Computed properties of MnFePt2Ni4 (Pmm2)

The starting structure is that of Ni3Fe (Pm-3m), with 1/2 of the Fe replaced by Mn and 1/3 of the Ni replaced by Pt in one ordered arrangement.

PBE: plane-wave DFT (VASP), gave the structure
PET-OMat-S: machine-learned potential, relaxed for itself
TPSS: meta-GGA DFT (VASP), at the PBE geometry

Computing times, on virtual CPUs of a shared server
Method | k-points | One run
PBE (VASP) | 10×10×5 | 3.1 min on 12 CPUs
TPSS (VASP) | 10×10×5 | 28 min on 12 CPUs
PET-OMat-S | n/a | under 1 s on 1 CPU
One run is the wall time to compute the 8-atom cell from scratch, at fixed geometry with those k-points, plus any analysis of its bands, orbitals and charges, which differs between methods.

The density of states is a broadened average over interpolated bands, and can be 20% or more from the value at the Fermi level itself. The formation energy's elemental references include antiferromagnetic fcc Mn. The spins were started parallel, and another order may lie lower.

The crystal is orthorhombic (Pmm2). Its primitive cell in POSCAR format:
MnFePt2Ni4
1.0
3.7255 0 0
0 3.6781 0
0 0 7.3627
Mn Fe Ni Pt
1 1 4 2
Direct
0 0 0.5094
0 0 0.9892
0.5 0.5 0.9916
0.5 0 0.2359
0 0.5 0.7638
0.5 0 0.7643
0 0.5 0.2354
0.5 0.5 0.5105

At 0 K, PET-OMat-S finds no imaginary vibration in a supercell of 32 atoms.

Formation energy (eV/atom): PBE gives −0.202, PET-OMat-S gives −0.200
Spin moment per atom (μB): PBE gives 1.24, TPSS gives 1.26
Volume per atom (Å³): PBE gives 12.61, PET-OMat-S gives 12.54
Bulk modulus (GPa): PET-OMat-S gives 180
Density of states at E_F (states/eV per atom): PBE gives 0.70, TPSS gives 0.63

It has no band gap in PBE, and the states at the Fermi level are mainly Ni d.